Monoclinic SrS4 from first principles

This crystal was modelled from BaO4 (C2/c) by replacing Ba by Sr, then replacing O by S.

Method
PBEsol: plane-wave DFT (VASP), gave the structure
SevenNet-l3i5: machine-learned potential, relaxed for itself

Computing times, on virtual CPUs of a shared Intel Xeon server
Method | k-points | One run
PBEsol (VASP) | 6×6×4 | not given
r2SCAN (GPAW) | 6×6×4 | 6.1 min on 8 CPUs
MS-PBEl (VASP) | 6×6×4 | not given
HSE06 (VASP) | 4×4×2 | not given
SevenNet-l3i5 | n/a | under 1 s on 1 CPU
One run is the wall time to compute the 10-atom cell from scratch, at fixed geometry with those k-points, plus any analysis of its bands, orbitals and charges, which differs between methods.

A machine-learned potential finds that this structure, once disturbed, distorts and gains at least 76 meV per atom. The formation energy's elemental references include the S8 molecule. The density of states is a broadened average over interpolated bands, and can be 20% or more from the value at the Fermi level itself.

Structure
The crystal is monoclinic (C2/c). Its primitive cell in extended XYZ format, in Å:
10
Lattice="3.0254 -4.7029 0.0915 3.0254 4.7029 0.0915 -0.2525 0 7.5305" pbc="T T T"
S 3.682 -3.11 1.276
S 2.116 3.11 6.437
S 2.243 -3.11 2.672
S 3.556 3.11 5.042
S 3.673 -0.427 4.325
S 2.125 0.427 3.389
S 1.999 -0.427 7.154
S 3.799 0.427 0.56
Sr 2.836 -3.4 5.739
Sr 2.962 3.4 1.974

Properties
Method | Formation energy (eV/atom) | Volume per atom (Å³) | Density of states at E_F (states/eV per atom)
PBEsol | −0.702 | 21.45 | 0.50
SevenNet-l3i5 | −0.644 | 23.15 | n/a

It has no band gap in PBEsol, and the states at the Fermi level are mainly S p. Local-orbital PBEsol in the program SIESTA disagrees on the formation energy, giving −0.947 eV/atom.

Stability
At 0 K, SevenNet-l3i5 finds it unstable, with imaginary vibration at the zone centre (down to 154i cm⁻¹).